Crystal record: TiGaAl2Sb2As2 (P-4m2)

This crystal was modelled from InGaAl2Sb4 (P-4m2; itself made from InAlSb2 by substitution) by replacing In by Ti, then making a 2 + 2 superlattice of Sb and As (001) planes.

How was it computed?
Structure relaxed by PBE in the program VASP. Also run on that structure: r2SCAN (our DFT code). Relaxed separately: the machine-learned potential PET-OMat-S.

Computing times, on virtual CPUs of a shared Intel Xeon (Granite Rapids) server
Method | k-points | One run
PBE (VASP) | 9×9×3 | not given
r2SCAN (our DFT code) | 9×9×3 | 5.6 min on 2 CPUs
PET-OMat-S | n/a | under 1 s on 1 CPU
One run is the wall time to compute the 8-atom cell from scratch, at fixed geometry with those k-points, plus any analysis of its bands, orbitals and charges, which differs between methods.

The spins were started parallel, and another order may lie lower. The k-mesh alone can make changes of about 3% in the density of states, so its trend here is hardly resolved.

What does the calculation predict?
Property | Method and value
Formation energy (eV/atom) | PBE gives −0.207, PET-OMat-S gives −0.199
Spin moment per atom (μB) | PBE gives 0.12, r2SCAN gives 0.12
Volume per atom (Å³) | PBE gives 27.08, PET-OMat-S gives 27.18
Bulk modulus (GPa) | PET-OMat-S gives 54

It has no band gap in PBE, and the states at the Fermi level are mainly Ti d. Local-orbital PBE in the program CP2K has no result, as it didn't converge within the allowed steps.

What is known of its stability?
At 0 K, PET-OMat-S finds no imaginary vibration in a supercell of 32 atoms.

Where are the atoms?
The crystal is tetragonal (P-4m2). Its primitive cell in JSON:
{"lattice_angstrom": [[4.2627, 0.0, 0.0], [0.0, 4.2627, 0.0], [0.0, 0.0, 11.9245]], "species": ["Al", "Al", "Ga", "Ti", "As", "As", "Sb", "Sb"], "fractional": [[0.0, 0.0, 0.7685], [0.0, 0.0, 0.2315], [0.5, 0.5, 0.5], [0.5, 0.5, 0.0], [0.0, 0.5, 0.8836], [0.5, 0.0, 0.1164], [0.0, 0.5, 0.3669], [0.5, 0.0, 0.6331]]}